Relaxed structures: WSi2

In WSi2, one Si atom in 18 was replaced by Al or As. All runs used one cell of 27 atoms, in which the atoms and the lattice relaxed.

Al substituting for Si in WSi2 (I4/mmm), 1 in 18, relaxed in LDA (GPAW):
{"group": "I4mm", "cell": {"a": 9.562, "c": 7.82}, "sites": [["Al", "2a", 0, 0, 0.3313], ["Si", "2a", 0, 0, 0.6609], ["Si", "8c", 0.1664, 0.1664, 0.165], ["Si", "8c", 0.1665, 0.1665, 0.8338], ["Si", "8d", 0, 0.3313, 0.3351], ["Si", "8d", 0, 0.3341, 0.6666], ["W", "2a", 0, 0, 0.9946], ["W", "8c", 0.1691, 0.1691, 0.503], ["W", "8d", 0, 0.3341, 0.9999]]}

As substituting for Si in WSi2 (I4/mmm), 1 in 18, relaxed in LDA (GPAW):
{"group": "I4mm", "cell": {"a": 9.588, "c": 7.804}, "sites": [["As", "2a", 0, 0, 0.6667], ["Si", "2a", 0, 0, 0.3277], ["Si", "8c", 0.1665, 0.1665, 0.165], ["Si", "8c", 0.1702, 0.1702, 0.8369], ["Si", "8d", 0, 0.3335, 0.3344], ["Si", "8d", 0, 0.3341, 0.6653], ["W", "2a", 0, 0, 0.0013], ["W", "8c", 0.1664, 0.1664, 0.5002], ["W", "8d", 0, 0.3335, 0.9992]]}
